Relaxed structures: RuCuAl4

Films of RuCuAl4 were cut with (100) or (101) faces. Each has the bulk's composition, and bare surfaces. The in-plane lattice was held at the bulk's, and all atoms relaxed.

The (100) surface of RuCuAl4 (P4/nbm), 11.9 Å film, relaxed in PBEsol:
24
Lattice="5.9381 0 0 0 5.1568 0 0 0 24.0318" pbc="T T F"
Al 0.963 1.23 6.896
Al 4.975 3.927 6.896
Cu 2.969 0 7.59
Ru 2.969 2.578 7.582
Al 4.779 1.339 8.671
Al 1.159 3.818 8.671
Al 1.999 1.318 9.577
Al 3.94 3.838 9.577
Cu 0 0 10.502
Ru 0 2.578 10.53
Al 4.019 1.285 11.588
Al 1.919 3.872 11.588
Al 1.05 1.285 12.443
Al 4.888 3.872 12.443
Cu 2.969 0 13.53
Ru 2.969 2.578 13.502
Al 4.968 1.318 14.455
Al 0.971 3.838 14.455
Al 1.81 1.339 15.361
Al 4.128 3.818 15.361
Cu 0 0 16.442
Ru 0 2.578 16.45
Al 3.932 1.23 17.135
Al 2.006 3.927 17.135

The (101) surface of RuCuAl4 (P4/nbm), 11.7 Å film, relaxed in PBEsol:
36
Lattice="5.9381 0 0 0 7.8647 0 0 0 23.302" pbc="T T F"
Al 4.65 4.2 6.471
Al 1.711 0.147 6.566
Al 1.716 4.559 6.744
Cu 3 2.422 6.786
Ru 5.932 6.298 6.842
Al 4.714 0.597 6.878
Al 4.039 6.211 8.421
Al 1.178 2.339 8.477
Ru 2.961 0.598 8.744
Cu 5.934 4.52 8.724
Al 4.11 2.825 8.963
Al 1.055 6.785 8.989
Al 4.863 0.534 10.404
Al 1.877 4.472 10.441
Cu 2.971 6.714 10.649
Ru 0.013 2.788 10.655
Al 1.891 1.137 10.949
Al 4.842 5.053 10.953
Al 4.065 2.773 12.349
Al 1.079 6.688 12.353
Ru 2.956 5.038 12.647
Cu 5.936 1.111 12.653
Al 1.093 3.354 12.861
Al 4.044 7.292 12.898
Al 1.914 1.04 14.313
Al 4.798 5 14.339
Cu 2.974 3.305 14.578
Ru 0.008 7.227 14.558
Al 1.791 5.486 14.825
Al 4.868 1.614 14.881
Al 4.193 7.228 16.424
Ru 2.975 1.528 16.46
Cu 5.907 5.403 16.516
Al 1.253 3.266 16.558
Al 1.258 7.678 16.735
Al 4.258 3.625 16.83
